Relaxed structures: FePTe3

In a sheet of FePTe3, a fraction x of the P atoms was replaced by As. Every composition used one cell of 10 atoms with 2 of these sites, and the atoms and the in-plane lattice relaxed.

A sheet of Fe2AsPTe6, spin-polarized, relaxed in PBE:
10
Lattice="3.3733 5.8428 0 -6.7467 0 0 0 0 16.0304" pbc="T T F"
As 0 0 6.54
Te -3.968 0 6.59
Te -1.39 2.407 6.59
Te 1.984 3.436 6.59
Fe -3.373 1.948 8.12
Fe 0 3.895 8.12
P 0 0 8.864
Te -2.466 0 9.58
Te 1.233 2.135 9.58
Te -2.14 3.707 9.58

A sheet of FeAsTe3, spin-polarized, relaxed in PBE:
10
Lattice="3.4269 5.9355 0 -6.8537 0 0 0 0 16.0515" pbc="T T F"
Te -4.097 0 6.508
Te -1.378 2.387 6.508
Te 2.049 3.548 6.508
As 0 0 6.786
Fe -3.427 1.978 8.026
Fe 0 3.957 8.026
As 0 0 9.266
Te -2.756 0 9.543
Te 1.378 2.387 9.543
Te -2.049 3.548 9.543
